Relaxed structures: GaBNP

In GaBNP, every P atom was replaced by As or Sb. Each began in the structure of GaBNP, and the atoms and the lattice relaxed within its symmetry.

GaBNP (P3m1), unstable to distortion according to a learned potential, relaxed in LDA (CP2K):
{"group": "P3m1", "cell": {"a": 2.56, "c": 9.048}, "sites": [["B", "1b", "1/3", "2/3", 0.1222], ["Ga", "1c", "2/3", "1/3", 0.7562], ["N", "1a", 0, 0, 0.1215], ["P", "1a", 0, 0, 0.5]]}

GaBNAs (P3m1), unstable to distortion according to a learned potential, relaxed in r2SCAN+rVV10 (VASP):
{"group": "P3m1", "cell": {"a": 2.629, "c": 9.405}, "sites": [["As", "1a", 0, 0, 0.499], ["B", "1b", "1/3", "2/3", 0.1189], ["Ga", "1c", "2/3", "1/3", 0.7637], ["N", "1a", 0, 0, 0.1184]]}

GaBNAs (P3m1), unstable to distortion according to a learned potential, relaxed in rev-vdW-DF2 (Quantum ESPRESSO):
{"group": "P3m1", "cell": {"a": 2.643, "c": 9.418}, "sites": [["As", "1a", 0, 0, 0.4964], ["B", "1b", "1/3", "2/3", 0.1195], ["Ga", "1c", "2/3", "1/3", 0.7651], ["N", "1a", 0, 0, 0.119]]}

GaBNAs (P3m1), unstable to distortion according to a learned potential, relaxed in LDA (CP2K):
{"group": "P3m1", "cell": {"a": 2.614, "c": 9.276}, "sites": [["As", "1a", 0, 0, 0.4981], ["B", "1b", "1/3", "2/3", 0.1184], ["Ga", "1c", "2/3", "1/3", 0.7654], ["N", "1a", 0, 0, 0.1181]]}

GaBNSb (P3m1), unstable to distortion according to a learned potential, relaxed in r2SCAN+rVV10 (VASP):
{"group": "P3m1", "cell": {"a": 2.768, "c": 9.81}, "sites": [["B", "1b", "1/3", "2/3", 0.113], ["Ga", "1c", "2/3", "1/3", 0.7777], ["N", "1a", 0, 0, 0.1131], ["Sb", "1a", 0, 0, 0.4962]]}

GaBNSb (P3m1), unstable to distortion according to a learned potential, relaxed in rev-vdW-DF2 (Quantum ESPRESSO):
{"group": "P3m1", "cell": {"a": 2.777, "c": 9.877}, "sites": [["B", "1b", "1/3", "2/3", 0.1138], ["Ga", "1c", "2/3", "1/3", 0.7799], ["N", "1a", 0, 0, 0.1139], ["Sb", "1a", 0, 0, 0.4924]]}

GaBNSb (P3m1), unstable to distortion according to a learned potential, relaxed in LDA (CP2K):
{"group": "P3m1", "cell": {"a": 2.749, "c": 9.65}, "sites": [["B", "1b", "1/3", "2/3", 0.1124], ["Ga", "1c", "2/3", "1/3", 0.7806], ["N", "1a", 0, 0, 0.1128], ["Sb", "1a", 0, 0, 0.4942]]}

GaBNAs (P3m1), held on the lattice of GaBNP, relaxed in r2SCAN+rVV10 (VASP):
{"group": "P3m1", "cell": {"a": 2.574, "c": 9.191}, "sites": [["As", "1a", 0, 0, 0.4941], ["B", "1b", "1/3", "2/3", 0.1199], ["Ga", "1c", "2/3", "1/3", 0.7667], ["N", "1a", 0, 0, 0.1194]]}

GaBNAs (P3m1), held on the lattice of GaBNP, relaxed in rev-vdW-DF2 (Quantum ESPRESSO):
{"group": "P3m1", "cell": {"a": 2.592, "c": 9.161}, "sites": [["As", "1a", 0, 0, 0.4917], ["B", "1b", "1/3", "2/3", 0.1197], ["Ga", "1c", "2/3", "1/3", 0.7694], ["N", "1a", 0, 0, 0.1192]]}

GaBNAs (P3m1), held on the lattice of GaBNP, relaxed in LDA (CP2K):
{"group": "P3m1", "cell": {"a": 2.56, "c": 9.048}, "sites": [["As", "1a", 0, 0, 0.492], ["B", "1b", "1/3", "2/3", 0.1194], ["Ga", "1c", "2/3", "1/3", 0.7695], ["N", "1a", 0, 0, 0.1191]]}
